Relaxed structures: Ta3Mo5

In Ta3Mo5, every Ta atom was replaced by Ti, Nb or W. Each began in the structure of Ta3Mo5, and the atoms and the lattice relaxed within its symmetry.

Ta3Mo5 (P-4m2), relaxed in PBEsol:
{"group": "P-4m2", "cell": {"a": 4.495, "c": 6.359}, "sites": [["Mo", "1b", 0.5, 0.5, 0], ["Mo", "1c", 0.5, 0.5, 0.5], ["Mo", "1d", 0, 0, 0.5], ["Mo", "2g", 0, 0.5, 0.7485], ["Ta", "1a", 0, 0, 0], ["Ta", "2g", 0, 0.5, 0.2549]]}

Ta3Mo5 (P-4m2), relaxed in r2SCAN+SOC:
{"group": "P-4m2", "cell": {"a": 4.523, "c": 6.405}, "sites": [["Mo", "1b", 0.5, 0.5, 0], ["Mo", "1c", 0.5, 0.5, 0.5], ["Mo", "1d", 0, 0, 0.5], ["Mo", "2g", 0, 0.5, 0.7484], ["Ta", "1a", 0, 0, 0], ["Ta", "2g", 0, 0.5, 0.2554]]}

Ti3Mo5 (P-4m2), relaxed in PBEsol:
{"group": "P-4m2", "cell": {"a": 4.424, "c": 6.265}, "sites": [["Mo", "1b", 0.5, 0.5, 0], ["Mo", "1c", 0.5, 0.5, 0.5], ["Mo", "1d", 0, 0, 0.5], ["Mo", "2g", 0, 0.5, 0.7456], ["Ti", "1a", 0, 0, 0], ["Ti", "2g", 0, 0.5, 0.2534]]}

Ti3Mo5 (P-4m2), relaxed in r2SCAN+SOC:
{"group": "P-4m2", "cell": {"a": 4.458, "c": 6.323}, "sites": [["Mo", "1b", 0.5, 0.5, 0], ["Mo", "1c", 0.5, 0.5, 0.5], ["Mo", "1d", 0, 0, 0.5], ["Mo", "2g", 0, 0.5, 0.7441], ["Ti", "1a", 0, 0, 0], ["Ti", "2g", 0, 0.5, 0.2537]]}

Nb3Mo5 (P-4m2), relaxed in PBEsol:
{"group": "P-4m2", "cell": {"a": 4.492, "c": 6.352}, "sites": [["Mo", "1b", 0.5, 0.5, 0], ["Mo", "1c", 0.5, 0.5, 0.5], ["Mo", "1d", 0, 0, 0.5], ["Mo", "2g", 0, 0.5, 0.7482], ["Nb", "1a", 0, 0, 0], ["Nb", "2g", 0, 0.5, 0.2533]]}

Nb3Mo5 (P-4m2), relaxed in r2SCAN+SOC:
{"group": "P-4m2", "cell": {"a": 4.526, "c": 6.397}, "sites": [["Mo", "1b", 0.5, 0.5, 0], ["Mo", "1c", 0.5, 0.5, 0.5], ["Mo", "1d", 0, 0, 0.5], ["Mo", "2g", 0, 0.5, 0.7481], ["Nb", "1a", 0, 0, 0], ["Nb", "2g", 0, 0.5, 0.2537]]}

W3Mo5 (P-4m2), relaxed in PBEsol:
{"group": "P-4m2", "cell": {"a": 4.442, "c": 6.273}, "sites": [["Mo", "1b", 0.5, 0.5, 0], ["Mo", "1c", 0.5, 0.5, 0.5], ["Mo", "1d", 0, 0, 0.5], ["Mo", "2g", 0, 0.5, 0.7498], ["W", "1a", 0, 0, 0], ["W", "2g", 0, 0.5, 0.2507]]}

W3Mo5 (P-4m2), relaxed in r2SCAN+SOC:
{"group": "P-4m2", "cell": {"a": 4.467, "c": 6.315}, "sites": [["Mo", "1b", 0.5, 0.5, 0], ["Mo", "1c", 0.5, 0.5, 0.5], ["Mo", "1d", 0, 0, 0.5], ["Mo", "2g", 0, 0.5, 0.7498], ["W", "1a", 0, 0, 0], ["W", "2g", 0, 0.5, 0.2506]]}

W3Mo5 (P-4m2), held on the lattice of Ta3Mo5, relaxed in r2SCAN:
{"group": "P-4m2", "cell": {"a": 4.523, "c": 6.406}, "sites": [["Mo", "1b", 0.5, 0.5, 0], ["Mo", "1c", 0.5, 0.5, 0.5], ["Mo", "1d", 0, 0, 0.5], ["Mo", "2g", 0, 0.5, 0.7501], ["W", "1a", 0, 0, 0], ["W", "2g", 0, 0.5, 0.2506]]}

W3Mo5 (P-4m2), held on the lattice of Ta3Mo5, relaxed in PBEsol:
{"group": "P-4m2", "cell": {"a": 4.495, "c": 6.359}, "sites": [["Mo", "1b", 0.5, 0.5, 0], ["Mo", "1c", 0.5, 0.5, 0.5], ["Mo", "1d", 0, 0, 0.5], ["Mo", "2g", 0, 0.5, 0.75], ["W", "1a", 0, 0, 0], ["W", "2g", 0, 0.5, 0.2506]]}

W3Mo5 (P-4m2), held on the lattice of Ta3Mo5, relaxed in r2SCAN+SOC:
{"group": "P-4m2", "cell": {"a": 4.523, "c": 6.406}, "sites": [["Mo", "1b", 0.5, 0.5, 0], ["Mo", "1c", 0.5, 0.5, 0.5], ["Mo", "1d", 0, 0, 0.5], ["Mo", "2g", 0, 0.5, 0.7499], ["W", "1a", 0, 0, 0], ["W", "2g", 0, 0.5, 0.2505]]}
